Relaxed structures: BaMnP2Se8

Films of BaMnP2Se8 with (10-10) faces were cut to different thicknesses. Each has the bulk's composition, and bare surfaces. Indices refer to the conventional cell of the ordered crystal (P-3). The in-plane lattice was held at the bulk's, and all atoms relaxed.

BaMnP2Se8 (P-3), spin-polarized, relaxed in PBEsol:
{"group": "P-3", "cell": {"a": 6.081, "c": 8.812}, "sites": [["Ba", "1a", 0, 0, 0], ["Mn", "1b", 0, 0, 0.5], ["P", "2d", "1/3", "2/3", 0.2699], ["Se", "2d", "1/3", "2/3", 0.0242], ["Se", "6g", 0.0275, 0.3303, 0.6663]]}

The (10-10) surface of BaMnP2Se8 (P-3), 5.3 Å film, spin-polarized, relaxed in r2SCAN:
12
Lattice="6.2254 0 0 0 9.047 0 0 0 16.5126" pbc="T T F"
Se 6.06 0.159 6.475
Se 3.626 2.879 6.487
Se 1.858 5.742 6.512
P 5.854 2.342 6.647
Se 6.071 6.124 7.659
Ba 3.113 0 8.256
Mn 3.113 4.524 8.256
Se 0.154 2.923 8.853
P 0.372 6.705 9.865
Se 4.367 3.305 10
Se 2.6 6.168 10.025
Se 0.165 8.888 10.038

The (10-10) surface of BaMnP2Se8 (P-3), 5.3 Å film, spin-polarized, relaxed in PBEsol:
12
Lattice="6.0809 0 0 0 8.8134 0 0 0 16.5126" pbc="T T F"
Se 5.964 0.058 6.55
Se 3.551 2.832 6.494
Se 1.787 5.545 6.538
P 5.785 2.262 6.64
Se 5.831 5.929 7.688
Ba 3.04 0 8.256
Mn 3.04 4.407 8.256
Se 0.25 2.884 8.825
P 0.296 6.551 9.873
Se 4.294 3.268 9.974
Se 2.53 5.981 10.018
Se 0.117 8.755 9.963

The (10-10) surface of BaMnP2Se8 (P-3), 10.5 Å film, spin-polarized, relaxed in r2SCAN:
24
Lattice="6.2254 0 0 0 9.047 0 0 0 21.7814" pbc="T T F"
Se 0.923 0.799 5.883
Se 1.643 4.401 6.168
Se 4.431 2.829 6.588
P 0.454 2.638 6.86
Se 4.829 6.037 7.973
Mn 3.048 4.2 8.247
Ba 3.115 0.164 8.483
Se 1.144 2.787 8.98
Se 2.051 6.179 9.435
P 6.076 6.594 9.762
Se 6.197 8.783 9.774
Se 4.312 3.016 10.113
Se 5.027 6.032 11.669
Se 3.141 0.264 12.008
P 3.262 2.453 12.019
Se 1.062 2.868 12.347
Se 1.969 6.26 12.801
Ba 6.223 8.883 13.298
Mn 0.065 4.847 13.535
Se 4.509 3.01 13.809
P 2.659 6.409 14.922
Se 4.907 6.218 15.193
Se 1.469 4.646 15.613
Se 2.19 8.248 15.898

The (10-10) surface of BaMnP2Se8 (P-3), 10.5 Å film, spin-polarized, relaxed in PBEsol:
24
Lattice="6.0809 0 0 0 8.8134 0 0 0 21.7814" pbc="T T F"
Se 0.85 0.64 6.028
Se 1.664 4.235 6.245
Se 4.232 2.81 6.594
P 0.401 2.51 6.958
Se 4.722 5.844 8.003
Mn 3.003 4.059 8.294
Ba 3.098 0.186 8.506
Se 1.131 2.735 9.083
Se 2.113 6.005 9.416
P 5.968 6.398 9.817
Se 0.029 8.591 9.835
Se 4.291 2.979 10.08
Se 4.831 5.835 11.702
Se 3.012 0.222 11.946
P 3.154 2.415 11.964
Se 0.927 2.808 12.365
Se 1.909 6.079 12.699
Ba 6.023 8.627 13.275
Mn 0.037 4.755 13.487
Se 4.399 2.969 13.778
P 2.64 6.304 14.824
Se 4.89 6.004 15.188
Se 1.376 4.578 15.537
Se 2.19 8.173 15.753

The (10-10) surface of BaMnP2Se8 (P-3), 15.8 Å film, spin-polarized, relaxed in r2SCAN:
36
Lattice="6.2254 0 0 0 9.047 0 0 0 27.0503" pbc="T T F"
Se 0.952 0.812 5.627
Se 1.664 4.421 6.046
Se 4.447 2.802 6.416
P 0.472 2.621 6.652
Se 4.895 5.916 7.929
Mn 3.063 4.15 8.125
Ba 3.087 0.038 8.298
Se 1.16 2.689 8.767
Se 2.086 6.067 9.501
Se 6.15 8.691 9.649
P 6.121 6.509 9.743
Se 4.317 3.007 9.988
Se 3.063 0.193 11.728
P 3.174 2.36 11.802
Se 5.191 6.063 11.756
Se 0.98 2.898 11.939
Se 1.935 6.118 13.381
Ba 0 0 13.525
Mn 0 4.524 13.525
Se 4.29 2.929 13.669
Se 5.245 6.149 15.112
P 3.051 6.687 15.248
Se 1.035 2.984 15.294
Se 3.162 8.854 15.322
Se 1.909 6.04 17.062
P 0.104 2.538 17.307
Se 0.075 0.356 17.401
Se 4.139 2.98 17.549
Se 5.065 6.358 18.283
Ba 3.138 9.009 18.752
Mn 3.163 4.897 18.925
Se 1.331 3.131 19.121
P 5.753 6.426 20.398
Se 1.779 6.246 20.634
Se 4.562 4.626 21.004
Se 5.274 8.235 21.424

The (10-10) surface of BaMnP2Se8 (P-3), 15.8 Å film, spin-polarized, relaxed in PBEsol:
36
Lattice="6.0809 0 0 0 8.8134 0 0 0 27.0503" pbc="T T F"
Se 0.886 0.672 5.828
Se 1.669 4.287 6.188
Se 4.23 2.803 6.49
P 0.407 2.511 6.801
Se 4.778 5.754 8.015
Mn 3.013 4.033 8.229
Ba 3.075 0.094 8.386
Se 1.132 2.667 8.924
Se 2.145 5.918 9.519
Se 6.076 8.508 9.798
P 6.006 6.318 9.855
Se 4.283 2.94 10.014
Se 3.018 0.13 11.776
P 3.105 2.299 11.837
Se 5.002 5.847 11.852
Se 0.89 2.836 11.95
Se 1.881 5.93 13.316
Ba 0 0 13.525
Mn 0 4.407 13.525
Se 4.2 2.884 13.734
Se 5.19 5.977 15.1
Se 1.079 2.966 15.198
P 2.976 6.514 15.213
Se 3.063 8.683 15.274
Se 1.798 5.873 17.036
P 0.075 2.496 17.196
Se 0.005 0.306 17.252
Se 3.936 2.896 17.532
Se 4.949 6.147 18.126
Ba 3.006 8.72 18.664
Mn 3.068 4.78 18.821
Se 1.303 3.059 19.035
P 5.674 6.302 20.25
Se 1.851 6.01 20.561
Se 4.412 4.527 20.862
Se 5.195 8.141 21.223
